Orthorhombic TiNi2Zn from first principles

TiNi2Zn was built from MnNi2Zn (Pmmm; itself made from PtZn by substitution) by replacing Mn by Ti.

VASP relaxed the cell in PBE, with PBE PAW potentials (Ti_sv, Ni, Zn), a 500 eV cutoff, Gaussian smearing of 0.1 eV. That geometry also served for r2SCAN (Quantum ESPRESSO). A copy was also relaxed with the machine-learned potential PET-OMat-S.

Computing times, on virtual CPUs of a shared server
Method | k-points | One run
PBE (VASP) | 13×11×7 | not given
r2SCAN (Quantum ESPRESSO) | 13×11×7 | 4.7 min on 8 CPUs
PET-OMat-S | n/a | under 1 s on 1 CPU
One run is the wall time to compute the 4-atom cell from scratch, at fixed geometry with those k-points, plus any analysis of its bands, orbitals and charges, which differs between methods.

The relaxed crystal lies within 0.1 Å of the higher symmetry P4/mmm. In a test of crystals so near a higher symmetry, about one in twenty had stopped over 1 meV per atom short of its minimum. The density of states is a broadened average over interpolated bands, and can be 20% or more from the value at the Fermi level itself. The properties listed below are for a state with no moment on Ni. The Fermi velocity is from interpolated bands, which at times puts it 10 to 20% too low.

Orthorhombic, Pmmm (No. 47), with a = 3.008 Å, b = 3.029 Å, c = 5.682 Å
Ti 1h (1/2, 1/2, 1/2)
Ni 2q (0, 0, 0.253)
Zn 1f (1/2, 1/2, 0)

At 0 K, PBE finds no imaginary vibration at the zone centre.

Property | Method and value
Formation energy (eV/atom) | PBE gives −0.358, PET-OMat-S gives −0.363
Volume per atom (Å³) | PBE gives 12.94, PET-OMat-S gives 12.81
Bulk modulus (GPa) | PBE gives 146, PET-OMat-S gives 150
Density of states at E_F (states/eV per atom) | PBE gives 0.85, r2SCAN gives 0.73
Shear modulus (GPa) | PBE gives 47, PET-OMat-S gives 42
Debye temperature from elasticity (K) | PBE gives 361, PET-OMat-S gives 340
Highest phonon at Γ (cm⁻¹) | PBE gives 278, PET-OMat-S gives 290
Mean Fermi velocity (10⁵ m/s) | PBE gives 3.0, r2SCAN gives 3.5

It has no band gap in PBE, and the states at the Fermi level are mainly Ni d and Ti d.